Relaxed structures: In3Ga2AlN6

One point defect at a time was put into In3Ga2AlN6: N vacancy (next to 1 Al, 2 Ga and 1 In); Ga vacancy (site 1 of 2). The perfect cell has 36 atoms. Its lattice was held, and the atoms relaxed.

In3Ga2AlN6 (Cm), relaxed in PBE (VASP):
{"group": "Cm", "cell": {"a": 12.431, "b": 3.37, "c": 8.067, "beta": 104.89}, "sites": [["Al", "2a", 0.0527, 0.5, 0.1162], ["Ga", "2a", 0.279, 0, 0.0654], ["Ga", "2a", 0.4461, 0.5, 0.3757], ["In", "2a", 0.1091, 0.5, 0.7289], ["In", "2a", 0.2216, 0, 0.4326], ["In", "2a", 0.3896, 0.5, 0.786], ["N", "2a", 0.0065, 0, 0.628], ["N", "2a", 0.0617, 0, 0.2413], ["N", "2a", 0.1812, 0.5, 0.0114], ["N", "2a", 0.2363, 0.5, 0.5971], ["N", "2a", 0.358, 0, 0.3101], ["N", "2a", 0.4082, 0, 0.9574]]}

A neutral N vacancy (next to 1 Al, 2 Ga and 1 In) in In3Ga2AlN6 (Cm), 36-atom cell, spin-polarized, relaxed in PBE (VASP):
35
Lattice="-6.2156 5.0555 -0.0126 6.2156 5.0555 0.0126 2.0881 0 -7.7922" pbc="T T T"
N -1.92 3.378 -7.723
N -1.92 6.733 -7.723
Ga -0.922 5.056 -7.356
Ga 5.493 3.276 -7.346
Ga 5.493 6.835 -7.346
Al 2.506 1.7 -6.897
Al 2.506 8.411 -6.897
Al 1.748 5.056 -6.544
N 2.293 3.353 -5.889
N -3.837 5.056 -5.948
N 2.293 6.758 -5.889
N -0.144 5.056 -5.473
N -0.346 1.658 -5.418
N -0.346 8.453 -5.418
Ga 6.867 5.056 -4.883
Ga 0.614 3.284 -4.758
Ga 0.614 6.827 -4.758
In -2.213 5.056 -4.483
In 3.916 3.411 -4.436
In 3.916 6.7 -4.436
N -2.373 3.373 -3.205
N -2.373 6.738 -3.205
N 3.787 5.056 -3.121
N -5.311 5.056 -2.948
N 0.939 3.419 -2.845
N 0.939 6.692 -2.845
In 1.979 1.686 -2.143
In 1.979 8.425 -2.143
In 2.064 5.056 -1.813
In -0.871 3.384 -1.703
In 5.34 5.056 -1.687
In -0.871 6.727 -1.703
N -0.996 1.706 -0.368
N -1.202 5.056 -0.396
N -0.996 8.405 -0.368

A neutral Ga vacancy (site 1 of 2) in In3Ga2AlN6 (Cm), 36-atom cell, spin-polarized, relaxed in PBE (VASP):
35
Lattice="-6.2156 5.0555 -0.0126 6.2156 5.0555 0.0126 2.0881 0 -7.7922" pbc="T T T"
N -1.893 3.354 -7.736
N 4.331 5.056 -7.69
N -1.893 6.757 -7.736
Ga 5.425 3.369 -7.292
Ga -0.816 5.056 -7.288
Ga 5.425 6.742 -7.292
Al 2.508 1.73 -6.909
Al 2.507 5.056 -6.882
Al 2.508 8.381 -6.909
N -3.618 5.056 -6.11
N 2.365 3.387 -5.899
N 2.365 6.724 -5.899
N -0.451 1.953 -5.446
N -0.336 5.056 -5.383
N -0.451 8.158 -5.446
Ga 0.655 3.416 -4.86
Ga 0.655 6.695 -4.86
In 3.955 3.388 -4.395
In -2.298 5.056 -4.422
In 3.955 6.723 -4.395
N -2.444 3.37 -3.147
N 3.783 5.056 -3.106
N -2.444 6.742 -3.147
N 0.853 3.394 -2.897
N 0.853 6.717 -2.897
N -5.355 5.056 -2.656
In 1.919 1.711 -2.131
In 1.921 5.056 -2.09
In 1.919 8.4 -2.131
In -0.935 3.38 -1.675
In -0.935 6.731 -1.675
In 5.266 5.056 -1.592
N -1.067 1.714 -0.32
N -1.053 5.056 -0.327
N -1.067 8.397 -0.32
